Relaxed structures: VS2

Sheets with different numbers of (0001) layers were taken from layered VS2, stacked as in the bulk. Each sheet stands free in vacuum, and its atoms and in-plane lattice relaxed.

VS2 (P63/mmc), spin-polarized, relaxed in PBE+D3(BJ) (GPAW):
{"group": "P6_3/mmc", "cell": {"a": 3.144, "c": 11.559}, "sites": [["S", "4f", "1/3", "2/3", 0.6216], ["V", "2c", "1/3", "2/3", 0.25]]}

A sheet of VS2 (P63/mmc), 1 layer, spin-polarized, relaxed in PBE+D3(BJ) (GPAW):
3
Lattice="3.1479 0 0 -1.5739 2.7261 0 0 0 15.9608" pbc="T T F"
S 1.574 0.909 6.482
V 0 1.817 7.98
S 1.574 0.909 9.479

A sheet of VS2 (P63/mmc), 2 layers, spin-polarized, relaxed in PBE+D3(BJ) (GPAW):
6
Lattice="3.1435 0 0 -1.5718 2.7224 0 0 0 21.737" pbc="T T F"
S 1.572 0.907 6.44
V 0 1.815 7.943
S 1.572 0.907 9.429
S 0 1.815 12.308
V 1.572 0.907 13.794
S 0 1.815 15.297

A sheet of VS2 (P63/mmc), 3 layers, spin-polarized, relaxed in PBE+D3(BJ) (GPAW):
9
Lattice="3.1428 0 0 -1.5714 2.7217 0 0 0 27.5132" pbc="T T F"
S 1.571 0.907 6.405
V 0 1.815 7.909
S 1.571 0.907 9.394
S 0 1.815 12.268
V 1.571 0.907 13.757
S 0 1.815 15.245
S 1.571 0.907 18.119
V 0 1.815 19.604
S 1.571 0.907 21.108

A sheet of VS2 (P63/mmc), 4 layers, spin-polarized, relaxed in PBE+D3(BJ) (GPAW):
12
Lattice="3.142 0 0 -1.571 2.721 0 0 0 33.2893" pbc="T T F"
S 1.571 0.907 6.376
V 0 1.814 7.88
S 1.571 0.907 9.364
S 0 1.814 12.236
V 1.571 0.907 13.726
S 0 1.814 15.214
S 1.571 0.907 18.076
V 0 1.814 19.563
S 1.571 0.907 21.053
S 0 1.814 23.925
V 1.571 0.907 25.409
S 0 1.814 26.914
